Relaxed structures: Bi2Ge3O9

In Bi2Ge3O9, one Bi atom in 4 was replaced by Si, Ti or As. All runs used one cell of 28 atoms, in which the atoms and the lattice relaxed.

Bi2Ge3O9 (P63/m), relaxed in rVV10:
{"group": "P6_3/m", "cell": {"a": 7.033, "c": 10.06}, "sites": [["Bi", "4f", "1/3", "2/3", 0.0306], ["Ge", "6h", 0.0744, 0.7807, 0.75], ["O", "6h", 0.0668, 0.7937, 0.25], ["O", "12i", 0.0723, 0.6448, 0.6021]]}

Bi2Ge3O9 (P63/m), relaxed in r2SCAN+D3(BJ)-ATM:
{"group": "P6_3/m", "cell": {"a": 6.972, "c": 9.848}, "sites": [["Bi", "4f", "1/3", "2/3", 0.0295], ["Ge", "6h", 0.0757, 0.7831, 0.75], ["O", "6h", 0.0673, 0.7992, 0.25], ["O", "12i", 0.0785, 0.6501, 0.6021]]}

Si substituting for Bi in Bi2Ge3O9 (P63/m), 1 in 4, spin-polarized, relaxed in r2SCAN+D3(BJ) (doubtful):
{"group": "P3", "cell": {"a": 7.013, "c": 9.732}, "sites": [["Bi", "1b", "1/3", "2/3", 0.4607], ["Bi", "1c", "2/3", "1/3", 0.5281], ["Bi", "1c", "2/3", "1/3", 0.9822], ["Ge", "3d", 0.0853, 0.7928, 0.7487], ["Ge", "3d", 0.2883, 0.0716, 0.2534], ["O", "3d", 0.0646, 0.7999, 0.2653], ["O", "3d", 0.0867, 0.6622, 0.6001], ["O", "3d", 0.1145, 0.6648, 0.8958], ["O", "3d", 0.268, 0.0767, 0.7607], ["O", "3d", 0.4153, 0.0849, 0.0995], ["O", "3d", 0.4353, 0.0758, 0.3988], ["Si", "1b", "1/3", "2/3", 0.9622]]}

Si substituting for Bi in Bi2Ge3O9 (P63/m), 1 in 4, spin-polarized, relaxed in rVV10:
{"group": "P3", "cell": {"a": 7.074, "c": 9.927}, "sites": [["Bi", "1b", "1/3", "2/3", 0.4589], ["Bi", "1c", "2/3", "1/3", 0.5286], ["Bi", "1c", "2/3", "1/3", 0.9817], ["Ge", "3d", 0.0851, 0.791, 0.7491], ["Ge", "3d", 0.2891, 0.0697, 0.2523], ["O", "3d", 0.0636, 0.7943, 0.2652], ["O", "3d", 0.0803, 0.6564, 0.6005], ["O", "3d", 0.1108, 0.6597, 0.8969], ["O", "3d", 0.2735, 0.0775, 0.7624], ["O", "3d", 0.4134, 0.0772, 0.098], ["O", "3d", 0.4349, 0.0699, 0.3981], ["Si", "1b", "1/3", "2/3", 0.963]]}

Si substituting for Bi in Bi2Ge3O9 (P63/m), 1 in 4, spin-polarized, relaxed in r2SCAN+D3(BJ)-ATM:
{"group": "P3", "cell": {"a": 7.021, "c": 9.755}, "sites": [["Bi", "1b", "1/3", "2/3", 0.4612], ["Bi", "1c", "2/3", "1/3", 0.5274], ["Bi", "1c", "2/3", "1/3", 0.9832], ["Ge", "3d", 0.0851, 0.7928, 0.7485], ["Ge", "3d", 0.2881, 0.0716, 0.2537], ["O", "3d", 0.0645, 0.8001, 0.2657], ["O", "3d", 0.0867, 0.6623, 0.6002], ["O", "3d", 0.1146, 0.6648, 0.8952], ["O", "3d", 0.2678, 0.0766, 0.7605], ["O", "3d", 0.415, 0.0852, 0.1], ["O", "3d", 0.4353, 0.0758, 0.3987], ["Si", "1b", "1/3", "2/3", 0.9609]]}

Ti substituting for Bi in Bi2Ge3O9 (P63/m), 1 in 4, spin-polarized, relaxed in r2SCAN+D3(BJ):
{"group": "P3", "cell": {"a": 6.879, "c": 9.867}, "sites": [["Bi", "1b", "1/3", "2/3", 0.4671], ["Bi", "1c", "2/3", "1/3", 0.5292], ["Bi", "1c", "2/3", "1/3", 0.9777], ["Ge", "3d", 0.0773, 0.7821, 0.7513], ["Ge", "3d", 0.2912, 0.0629, 0.2477], ["O", "3d", 0.0565, 0.7894, 0.2486], ["O", "3d", 0.0775, 0.6448, 0.6053], ["O", "3d", 0.0911, 0.6649, 0.9044], ["O", "3d", 0.2727, 0.0696, 0.7522], ["O", "3d", 0.426, 0.0712, 0.398], ["O", "3d", 0.4304, 0.0574, 0.1021], ["Ti", "1b", "1/3", "2/3", 0.9974]]}

Ti substituting for Bi in Bi2Ge3O9 (P63/m), 1 in 4, spin-polarized, relaxed in rVV10:
{"group": "P3", "cell": {"a": 6.944, "c": 10.089}, "sites": [["Bi", "1b", "1/3", "2/3", 0.4659], ["Bi", "1c", "2/3", "1/3", 0.5284], ["Bi", "1c", "2/3", "1/3", 0.978], ["Ge", "3d", 0.0767, 0.7803, 0.7518], ["Ge", "3d", 0.2905, 0.0578, 0.2466], ["O", "3d", 0.0527, 0.782, 0.2485], ["O", "3d", 0.0715, 0.6396, 0.606], ["O", "3d", 0.0899, 0.6616, 0.9049], ["O", "3d", 0.2779, 0.0701, 0.7547], ["O", "3d", 0.4243, 0.0634, 0.3971], ["O", "3d", 0.4275, 0.0486, 0.1006], ["Ti", "1b", "1/3", "2/3", 0.9968]]}

Ti substituting for Bi in Bi2Ge3O9 (P63/m), 1 in 4, spin-polarized, relaxed in r2SCAN+D3(BJ)-ATM:
{"group": "P3", "cell": {"a": 6.887, "c": 9.882}, "sites": [["Bi", "1b", "1/3", "2/3", 0.4677], ["Bi", "1c", "2/3", "1/3", 0.5286], ["Bi", "1c", "2/3", "1/3", 0.9784], ["Ge", "3d", 0.0771, 0.7821, 0.7513], ["Ge", "3d", 0.291, 0.0628, 0.2477], ["O", "3d", 0.0564, 0.7895, 0.2487], ["O", "3d", 0.0775, 0.6446, 0.6055], ["O", "3d", 0.0912, 0.665, 0.9042], ["O", "3d", 0.2724, 0.0695, 0.7522], ["O", "3d", 0.4261, 0.071, 0.3978], ["O", "3d", 0.4302, 0.0576, 0.1022], ["Ti", "1b", "1/3", "2/3", 0.9965]]}

As substituting for Bi in Bi2Ge3O9 (P63/m), 1 in 4, relaxed in r2SCAN+D3(BJ) (doubtful):
{"group": "P3", "cell": {"a": 6.989, "c": 9.754}, "sites": [["As", "1b", "1/3", "2/3", 0.9902], ["Bi", "1b", "1/3", "2/3", 0.4605], ["Bi", "1c", "2/3", "1/3", 0.5284], ["Bi", "1c", "2/3", "1/3", 0.9783], ["Ge", "3d", 0.0866, 0.7921, 0.7488], ["Ge", "3d", 0.2897, 0.0731, 0.2523], ["O", "3d", 0.0658, 0.7995, 0.2624], ["O", "3d", 0.0862, 0.6631, 0.5989], ["O", "3d", 0.1057, 0.6555, 0.8944], ["O", "3d", 0.2689, 0.0771, 0.7606], ["O", "3d", 0.4167, 0.0848, 0.0988], ["O", "3d", 0.4351, 0.0764, 0.398]]}

As substituting for Bi in Bi2Ge3O9 (P63/m), 1 in 4, relaxed in rVV10:
{"group": "P3", "cell": {"a": 7.049, "c": 9.965}, "sites": [["As", "1b", "1/3", "2/3", 0.9922], ["Bi", "1b", "1/3", "2/3", 0.4598], ["Bi", "1c", "2/3", "1/3", 0.5292], ["Bi", "1c", "2/3", "1/3", 0.9777], ["Ge", "3d", 0.0855, 0.7897, 0.7491], ["Ge", "3d", 0.2907, 0.0712, 0.2514], ["O", "3d", 0.0648, 0.7937, 0.2614], ["O", "3d", 0.0794, 0.6563, 0.5996], ["O", "3d", 0.099, 0.6502, 0.8954], ["O", "3d", 0.2743, 0.077, 0.7609], ["O", "3d", 0.4164, 0.0762, 0.0983], ["O", "3d", 0.4338, 0.0706, 0.3977]]}

As substituting for Bi in Bi2Ge3O9 (P63/m), 1 in 4, relaxed in r2SCAN+D3(BJ)-ATM:
{"group": "P3", "cell": {"a": 6.996, "c": 9.774}, "sites": [["As", "1b", "1/3", "2/3", 0.9894], ["Bi", "1b", "1/3", "2/3", 0.4611], ["Bi", "1c", "2/3", "1/3", 0.5278], ["Bi", "1c", "2/3", "1/3", 0.979], ["Ge", "3d", 0.0865, 0.7921, 0.7487], ["Ge", "3d", 0.2895, 0.0729, 0.2525], ["O", "3d", 0.0657, 0.7996, 0.2626], ["O", "3d", 0.0863, 0.6633, 0.599], ["O", "3d", 0.1056, 0.6553, 0.894], ["O", "3d", 0.2687, 0.077, 0.7605], ["O", "3d", 0.4166, 0.0849, 0.0992], ["O", "3d", 0.4351, 0.0763, 0.3978]]}
